Relaxed structures: SnGe3

One point defect at a time was put into SnGe3: Sn-on-Ge antisite (site 3 of 3); Ge-on-Sn antisite. The perfect cell has 32 atoms. Its lattice was held, and the atoms relaxed.

SnGe3 (R-3m), relaxed in r2SCAN+SOC:
{"group": "R-3m", "cell": {"a": 4.18, "c": 40.966}, "sites": [["Ge", "6c", 0, 0, 0.0301], ["Ge", "6c", 0, 0, 0.2247], ["Ge", "6c", 0, 0, 0.2846], ["Sn", "6c", 0, 0, 0.4654]]}

A neutral Sn-on-Ge antisite (site 3 of 3) in SnGe3 (R-3m), 32-atom cell, relaxed in r2SCAN:
{"group": "R3m", "cell": {"a": 8.36, "c": 40.975}, "sites": [["Ge", "3a", 0, 0, 0.0303], ["Ge", "3a", 0, 0, 0.288], ["Ge", "3a", 0, 0, 0.7154], ["Ge", "3a", 0, 0, 0.7745], ["Ge", "3a", 0, 0, 0.9701], ["Ge", "9b", 0.0003, 0.5002, 0.2247], ["Ge", "9b", 0.1667, 0.3335, 0.0487], ["Ge", "9b", 0.1668, 0.3337, 0.1086], ["Ge", "9b", 0.167, 0.334, 0.6181], ["Ge", "9b", 0.1674, 0.3349, 0.3638], ["Ge", "9b", 0.1677, 0.3353, 0.3039], ["Sn", "3a", 0, 0, 0.225], ["Sn", "3a", 0, 0, 0.4654], ["Sn", "3a", 0, 0, 0.5344], ["Sn", "9b", 0.0019, 0.501, 0.4646], ["Sn", "9b", 0.0127, 0.5063, 0.5331]]}

A neutral Sn-on-Ge antisite (site 3 of 3) in SnGe3 (R-3m), 32-atom cell, relaxed in PBEsol:
{"group": "R3m", "cell": {"a": 8.347, "c": 40.939}, "sites": [["Ge", "3a", 0, 0, 0.0303], ["Ge", "3a", 0, 0, 0.2882], ["Ge", "3a", 0, 0, 0.7153], ["Ge", "3a", 0, 0, 0.7745], ["Ge", "3a", 0, 0, 0.9701], ["Ge", "9b", 0.0006, 0.5003, 0.2248], ["Ge", "9b", 0.1667, 0.3335, 0.0486], ["Ge", "9b", 0.1669, 0.3337, 0.1086], ["Ge", "9b", 0.167, 0.334, 0.6182], ["Ge", "9b", 0.1674, 0.3349, 0.3639], ["Ge", "9b", 0.1678, 0.3356, 0.3039], ["Sn", "3a", 0, 0, 0.2251], ["Sn", "3a", 0, 0, 0.4655], ["Sn", "3a", 0, 0, 0.5342], ["Sn", "9b", 0.0018, 0.5009, 0.4647], ["Sn", "9b", 0.0129, 0.5064, 0.533]]}

A neutral Ge-on-Sn antisite in SnGe3 (R-3m), 32-atom cell, relaxed in r2SCAN:
{"group": "R3m", "cell": {"a": 8.36, "c": 40.975}, "sites": [["Ge", "3a", 0, 0, 0.0301], ["Ge", "3a", 0, 0, 0.2246], ["Ge", "3a", 0, 0, 0.2846], ["Ge", "3a", 0, 0, 0.5353], ["Ge", "3a", 0, 0, 0.7155], ["Ge", "3a", 0, 0, 0.7755], ["Ge", "3a", 0, 0, 0.9689], ["Ge", "9b", 0.0026, 0.5013, 0.2839], ["Ge", "9b", 0.0127, 0.5064, 0.2235], ["Ge", "9b", 0.1667, 0.3334, 0.3634], ["Ge", "9b", 0.1668, 0.3335, 0.3031], ["Ge", "9b", 0.1675, 0.3349, 0.049], ["Ge", "9b", 0.1683, 0.3367, 0.1093], ["Sn", "3a", 0, 0, 0.4688], ["Sn", "9b", 0.1668, 0.3335, 0.8679], ["Sn", "9b", 0.167, 0.334, 0.7988]]}

A neutral Ge-on-Sn antisite in SnGe3 (R-3m), 32-atom cell, relaxed in PBEsol:
{"group": "R3m", "cell": {"a": 8.347, "c": 40.939}, "sites": [["Ge", "3a", 0, 0, 0.0301], ["Ge", "3a", 0, 0, 0.2246], ["Ge", "3a", 0, 0, 0.2846], ["Ge", "3a", 0, 0, 0.5353], ["Ge", "3a", 0, 0, 0.7154], ["Ge", "3a", 0, 0, 0.7755], ["Ge", "3a", 0, 0, 0.9689], ["Ge", "9b", 0.0024, 0.5012, 0.2839], ["Ge", "9b", 0.0127, 0.5064, 0.2235], ["Ge", "9b", 0.1667, 0.3335, 0.3634], ["Ge", "9b", 0.1668, 0.3335, 0.3031], ["Ge", "9b", 0.1674, 0.3349, 0.0489], ["Ge", "9b", 0.1685, 0.337, 0.1093], ["Sn", "3a", 0, 0, 0.469], ["Sn", "9b", 0, 0.5, 0.5344], ["Sn", "9b", 0.167, 0.3341, 0.7989]]}

A neutral Ge-on-Sn antisite in SnGe3 (R-3m), 32-atom cell, relaxed in r2SCAN+SOC:
{"group": "R3m", "cell": {"a": 8.359, "c": 40.966}, "sites": [["Ge", "3a", 0, 0, 0.0353], ["Ge", "3a", 0, 0, 0.2155], ["Ge", "3a", 0, 0, 0.2755], ["Ge", "3a", 0, 0, 0.4689], ["Ge", "3a", 0, 0, 0.5301], ["Ge", "3a", 0, 0, 0.7246], ["Ge", "3a", 0, 0, 0.7846], ["Ge", "9b", 0.0025, 0.5013, 0.7839], ["Ge", "9b", 0.0127, 0.5064, 0.7234], ["Ge", "9b", 0.1667, 0.3334, 0.8634], ["Ge", "9b", 0.1668, 0.3335, 0.8031], ["Ge", "9b", 0.1675, 0.3349, 0.549], ["Ge", "9b", 0.1683, 0.3366, 0.6093], ["Sn", "3a", 0, 0, 0.9688], ["Sn", "9b", 0.1668, 0.3335, 0.3678], ["Sn", "9b", 0.167, 0.3339, 0.2988]]}
